Crystal record: VTa3CN3 (Pmm2)

VTa3CN3 was derived from VW3CN3 (Pmm2; itself made from WN by substitution) by replacing W by Ta.

Method
Structure relaxed by r2SCAN in the program VASP. Relaxed separately: PBE (Quantum ESPRESSO) and the machine-learned potential PET-OMat-S.

Computing times, on virtual CPUs of a shared server
Method | k-points | One run
r2SCAN (VASP) | 13×13×4 | not given
r2SCAN (GPAW) | 13×13×4 | 6.6 min on 8 CPUs
PBE (Quantum ESPRESSO) | 13×13×4 | not given
revTPSS (VASP) | 13×13×4 | not given
PET-OMat-S | n/a | under 1 s on 1 CPU
One run is the wall time to compute the 8-atom cell from scratch, at fixed geometry with those k-points, plus any analysis of its bands, orbitals and charges, which differs between methods.

The density of states is a broadened average over interpolated bands, and can be 20% or more from the value at the Fermi level itself. The formation energy's elemental references include diamond-cubic C.

Structure
The crystal is orthorhombic (Pmm2). Its primitive cell in JSON:
{"lattice_angstrom": [[2.9337, 0.0, 0.0], [0.0, 2.8287, 0.0], [0.0, 0.0, 10.0917]], "species": ["C", "N", "N", "N", "V", "Ta", "Ta", "Ta"], "fractional": [[0.5, 0.0, 0.5883], [0.5, 0.0, 0.0775], [0.0, 0.0, 0.325], [0.0, 0.0, 0.8434], [0.0, 0.5, 0.0012], [0.5, 0.5, 0.2397], [0.0, 0.5, 0.5007], [0.5, 0.5, 0.7574]]}

Properties
Property | Method and value
Formation energy (eV/atom) | r2SCAN gives −1.055, PBE gives −0.911, PET-OMat-S gives −0.961
Volume per atom (Å³) | r2SCAN gives 10.47, PBE gives 10.55, PET-OMat-S gives 10.55
Bulk modulus (GPa) | PET-OMat-S gives 318
Density of states at E_F (states/eV per atom) | r2SCAN gives 0.41, PBE gives 0.42

It has no band gap in r2SCAN, and the states at the Fermi level are mainly Ta d and V d.

Stability
At 0 K, PET-OMat-S finds no imaginary vibration in a supercell of 32 atoms.